Relaxed structures: Cd5SSe3Te

Films of Cd5SSe3Te with (11-20) faces were cut to different thicknesses. Each has the bulk's composition, and bare surfaces. Indices refer to the conventional cell of the ordered crystal (R3m). The in-plane lattice was held at the bulk's, and all atoms relaxed.

Cd5SSe3Te (R3m), relaxed in HSE06:
{"group": "R3m", "cell": {"a": 4.365, "c": 53.55}, "sites": [["Cd", "3a", 0, 0, 0.2027], ["Cd", "3a", 0, 0, 0.3955], ["Cd", "3a", 0, 0, 0.602], ["Cd", "3a", 0, 0, 0.8032], ["Cd", "3a", 0, 0, 0.9964], ["S", "3a", 0, 0, 0.9487], ["Se", "3a", 0, 0, 0.153], ["Se", "3a", 0, 0, 0.346], ["Se", "3a", 0, 0, 0.5523], ["Te", "3a", 0, 0, 0.7504]]}

Cd5SSe3Te (R3m), relaxed in PBEsol:
{"group": "R3m", "cell": {"a": 4.319, "c": 52.994}, "sites": [["Cd", "3a", 0, 0, 0.2027], ["Cd", "3a", 0, 0, 0.3953], ["Cd", "3a", 0, 0, 0.6021], ["Cd", "3a", 0, 0, 0.8032], ["Cd", "3a", 0, 0, 0.9963], ["S", "3a", 0, 0, 0.9486], ["Se", "3a", 0, 0, 0.153], ["Se", "3a", 0, 0, 0.3459], ["Se", "3a", 0, 0, 0.5523], ["Te", "3a", 0, 0, 0.7504]]}

Cd5SSe3Te (R3m), relaxed in r2SCAN:
{"group": "R3m", "cell": {"a": 4.359, "c": 53.447}, "sites": [["Cd", "3a", 0, 0, 0.0037], ["Cd", "3a", 0, 0, 0.1967], ["Cd", "3a", 0, 0, 0.3979], ["Cd", "3a", 0, 0, 0.6047], ["Cd", "3a", 0, 0, 0.7972], ["S", "3a", 0, 0, 0.0514], ["Se", "3a", 0, 0, 0.4477], ["Se", "3a", 0, 0, 0.6541], ["Se", "3a", 0, 0, 0.847], ["Te", "3a", 0, 0, 0.2496]]}

The (11-20) surface of Cd5SSe3Te (R3m), 4.3 Å film, relaxed in HSE06:
20
Lattice="18.0278 -0.0001 0 -1.0567 7.4859 0 0 0 15.1613" pbc="T T F"
Te 12.591 5.801 6.024
Se 16.842 1.441 6.299
Se 9.365 2.675 6.315
Se 5.127 7.186 6.32
S 1.952 4.317 6.548
Cd 14.527 0.672 7.217
Cd 7.032 1.984 7.229
Cd 10.184 4.999 7.167
Cd -0.33 3.685 7.293
Cd 2.794 6.541 7.252
Cd 3.322 2.798 7.91
Cd 13.999 4.415 7.944
Cd 6.503 5.726 7.933
Cd -0.859 7.428 7.869
Cd 10.712 1.256 7.994
S 2.48 0.574 8.614
Se 5.655 3.443 8.842
Se 8.837 6.418 8.847
Se 16.314 5.184 8.862
Te 13.12 2.058 9.138

The (11-20) surface of Cd5SSe3Te (R3m), 4.3 Å film, relaxed in PBEsol:
20
Lattice="17.8422 0.0007 0 -1.0455 7.4066 0 0 0 15.1613" pbc="T T F"
Te 12.459 5.741 6.023
Se 16.67 1.428 6.285
Se 9.266 2.648 6.301
Se 5.071 7.112 6.308
S 1.932 4.273 6.525
Cd 14.384 0.66 7.235
Cd 6.96 1.962 7.248
Cd 10.081 4.945 7.188
Cd -0.325 3.646 7.307
Cd 2.763 6.473 7.269
Cd 3.286 2.77 7.894
Cd 13.861 4.364 7.924
Cd 6.437 5.665 7.916
Cd -0.848 7.349 7.854
Cd 10.604 1.241 7.974
S 2.454 0.569 8.638
Se 5.593 3.408 8.856
Se 16.147 5.132 8.875
Se 8.744 6.351 8.862
Te 12.983 2.038 9.137

The (11-20) surface of Cd5SSe3Te (R3m), 4.3 Å film, relaxed in r2SCAN:
20
Lattice="17.9946 -0.0013 0 -1.0553 7.4754 0 0 0 15.1613" pbc="T T F"
Te 12.567 5.793 6.011
Se 16.805 1.447 6.29
Se 9.347 2.67 6.308
Se 5.114 7.178 6.313
S 1.944 4.316 6.535
Cd 14.503 0.662 7.232
Cd 7.023 1.976 7.246
Cd 10.172 4.987 7.18
Cd -0.331 3.68 7.308
Cd 2.79 6.531 7.268
Cd 3.318 2.794 7.895
Cd 13.975 4.4 7.928
Cd 6.496 5.713 7.918
Cd -0.859 7.418 7.853
Cd 10.7 1.249 7.982
S 2.471 0.578 8.627
Se 5.642 3.441 8.85
Se 16.277 5.185 8.87
Se 8.82 6.408 8.855
Te 13.095 2.055 9.15

The (11-20) surface of Cd5SSe3Te (R3m), 6.5 Å film, relaxed in HSE06:
30
Lattice="18.0278 -0.0001 0 -1.0567 7.4859 0 0 0 17.3209" pbc="T T F"
Te 12.752 5.559 6.099
Se 17.137 1.193 6.336
Se 9.422 2.6 6.35
Se 5.196 7.097 6.362
S 2.077 4.221 6.537
Cd 14.66 0.605 6.774
Cd 6.962 2.037 6.9
Cd -0.289 3.633 6.925
Cd 10.145 5.039 6.872
Cd 2.742 6.564 6.976
Cd 0.003 0.222 8.66
S 2.573 0.529 8.66
Cd 10.31 1.621 8.662
Te 13.149 1.977 8.661
Cd 2.987 3.11 8.66
Se 5.643 3.47 8.661
Cd 13.695 4.754 8.661
Se 16.382 5.073 8.66
Cd 6.139 6.12 8.661
Se 8.82 6.441 8.662
Cd 2.741 6.564 10.344
Cd 6.962 2.037 10.423
Cd -0.289 3.633 10.395
Cd 14.661 0.605 10.547
Cd 10.145 5.039 10.451
S 2.077 4.222 10.783
Se 17.138 1.193 10.984
Se 9.421 2.6 10.973
Se 5.195 7.098 10.959
Te 12.753 5.558 11.223

The (11-20) surface of Cd5SSe3Te (R3m), 6.5 Å film, relaxed in PBEsol:
30
Lattice="17.8422 0.0007 0 -1.0455 7.4066 0 0 0 17.3209" pbc="T T F"
Te 12.624 5.494 6.109
Se 16.97 1.171 6.336
Se 9.334 2.568 6.351
Se 5.15 7.014 6.361
S 2.065 4.165 6.531
Cd 14.519 0.588 6.833
Cd 10.049 4.981 6.928
Cd 6.902 2.005 6.955
Cd -0.278 3.582 6.982
Cd 2.725 6.482 7.029
Cd -0.012 0.24 8.659
S 2.534 0.538 8.658
Cd 10.186 1.629 8.663
Te 12.998 1.975 8.662
Cd 2.938 3.088 8.659
Se 5.57 3.45 8.661
Cd 13.533 4.732 8.661
Se 16.197 5.037 8.659
Cd 6.055 6.077 8.662
Se 8.711 6.393 8.664
Cd -0.278 3.582 10.336
Cd 2.723 6.483 10.29
Cd 6.9 2.006 10.368
Cd 10.05 4.98 10.398
Cd 14.521 0.587 10.489
S 2.065 4.166 10.787
Se 16.973 1.171 10.982
Se 9.332 2.568 10.975
Se 5.147 7.015 10.961
Te 12.626 5.493 11.213

The (11-20) surface of Cd5SSe3Te (R3m), 6.5 Å film, relaxed in r2SCAN:
30
Lattice="17.9946 -0.0013 0 -1.0553 7.4754 0 0 0 17.3209" pbc="T T F"
Te 12.732 5.546 6.088
Se 17.113 1.187 6.329
Se 9.406 2.595 6.344
Se 5.189 7.085 6.356
S 2.075 4.211 6.527
Cd 14.643 0.594 6.796
Cd 6.954 2.028 6.924
Cd -0.287 3.622 6.95
Cd 10.134 5.027 6.894
Cd 2.743 6.547 6.998
Cd -0.004 0.233 8.659
S 2.563 0.538 8.659
Cd 10.279 1.629 8.662
Te 13.119 1.978 8.661
Cd 2.97 3.111 8.66
Se 5.624 3.474 8.661
Cd 13.652 4.763 8.661
Se 16.34 5.075 8.659
Cd 6.116 6.122 8.661
Se 8.795 6.439 8.662
Cd 2.742 6.548 10.322
Cd 6.953 2.028 10.399
Cd -0.287 3.622 10.369
Cd 10.134 5.027 10.43
Cd 14.644 0.593 10.525
S 2.075 4.212 10.792
Se 17.114 1.187 10.991
Se 9.405 2.595 10.98
Se 5.188 7.085 10.967
Te 12.733 5.546 11.234

The (11-20) surface of Cd5SSe3Te (R3m), 8.6 Å film, relaxed in HSE06:
40
Lattice="18.0278 -0.0001 0 -1.0567 7.4859 0 0 0 19.4804" pbc="T T F"
Te 12.726 5.592 5.933
Se 17.127 1.214 6.278
Se 9.392 2.605 6.308
Se 5.16 7.114 6.318
S 2.099 4.225 6.568
Cd 14.681 0.558 6.838
Cd 6.985 1.991 7.047
Cd 10.211 4.991 6.956
Cd -0.239 3.589 7.061
Cd 2.78 6.537 7.161
Cd 13.819 4.668 8.344
Cd 6.232 6.018 8.448
Cd 0.042 0.156 8.492
Cd 10.393 1.526 8.475
Cd 3.051 3.041 8.566
Te 13.194 1.947 8.711
Se 16.441 5.039 8.748
Se 8.867 6.382 8.716
S 2.576 0.499 8.772
Se 5.687 3.421 8.79
Se 16.969 1.296 10.733
S 2.048 4.243 10.709
Se 5.158 7.164 10.691
Se 9.396 2.64 10.766
Te 12.665 5.69 10.77
Cd 2.522 6.784 10.915
Cd 6.76 2.275 11.034
Cd -0.486 3.899 10.989
Cd 9.865 5.269 11.006
Cd 14.347 0.925 11.137
Cd 3.308 2.795 12.32
Cd 6.457 5.734 12.434
Cd -0.767 7.332 12.419
Cd 10.74 1.248 12.525
Cd 14.153 4.301 12.643
S 2.628 0.482 12.913
Se 5.689 3.371 13.163
Se 16.598 4.957 13.203
Se 8.864 6.348 13.173
Te 13.255 1.849 13.547

The (11-20) surface of Cd5SSe3Te (R3m), 8.6 Å film, relaxed in PBEsol:
40
Lattice="17.8422 0.0007 0 -1.0455 7.4066 0 0 0 19.4804" pbc="T T F"
Te 12.592 5.535 5.945
Se 16.955 1.198 6.288
Se 9.299 2.573 6.32
Se 5.106 7.039 6.328
S 2.087 4.174 6.577
Cd 14.543 0.534 6.915
Cd 10.123 4.926 7.021
Cd 6.927 1.956 7.12
Cd -0.222 3.534 7.136
Cd 2.764 6.455 7.232
Cd 13.666 4.632 8.338
Cd 6.162 5.965 8.449
Cd 0.033 0.162 8.496
Cd 10.281 1.521 8.484
Cd 3.011 3.013 8.578
Te 13.052 1.938 8.741
Se 8.771 6.323 8.738
S 2.54 0.503 8.794
Se 5.621 3.395 8.818
Se 16.26 4.994 8.773
Se 16.783 1.291 10.707
Se 9.293 2.62 10.745
S 2.017 4.206 10.686
Te 12.529 5.641 10.74
Se 5.098 7.098 10.663
Cd 2.488 6.717 10.902
Cd 6.684 2.261 11.033
Cd -0.49 3.865 10.983
Cd 9.758 5.224 10.998
Cd 14.189 0.929 11.142
Cd 3.286 2.751 12.249
Cd -0.745 7.237 12.343
Cd 6.404 5.66 12.362
Cd 10.645 1.222 12.461
Cd 14.02 4.237 12.565
S 2.609 0.47 12.903
Se 5.627 3.335 13.154
Se 16.432 4.901 13.191
Se 8.775 6.276 13.163
Te 13.115 1.832 13.536

The (11-20) surface of Cd5SSe3Te (R3m), 8.6 Å film, relaxed in r2SCAN:
40
Lattice="17.9946 -0.0013 0 -1.0553 7.4754 0 0 0 19.4804" pbc="T T F"
Te 12.703 5.584 5.918
Se 17.099 1.211 6.27
Se 9.372 2.601 6.305
Se 5.147 7.107 6.311
S 2.098 4.217 6.559
Cd 14.666 0.543 6.868
Cd 10.207 4.974 6.984
Cd 6.98 1.978 7.084
Cd -0.231 3.572 7.097
Cd 2.783 6.518 7.195
Cd 13.786 4.671 8.333
Cd 6.216 6.013 8.438
Cd 0.037 0.163 8.488
Cd 10.367 1.527 8.474
Cd 3.04 3.039 8.564
Te 13.166 1.949 8.718
Se 8.846 6.375 8.722
S 2.566 0.505 8.784
Se 5.671 3.422 8.806
Se 16.405 5.039 8.758
Se 16.932 1.301 10.722
S 2.038 4.243 10.697
Se 5.143 7.16 10.675
Se 9.374 2.637 10.76
Te 12.638 5.686 10.763
Cd 2.512 6.777 10.917
Cd 6.743 2.275 11.043
Cd -0.491 3.901 10.992
Cd 9.839 5.264 11.008
Cd 14.314 0.933 11.147
Cd 3.31 2.78 12.285
Cd 6.452 5.715 12.398
Cd -0.759 7.31 12.383
Cd 10.735 1.236 12.497
Cd 14.139 4.28 12.613
S 2.625 0.479 12.921
Se 5.674 3.369 13.17
Se 16.572 4.948 13.21
Se 8.844 6.339 13.177
Te 13.231 1.846 13.563
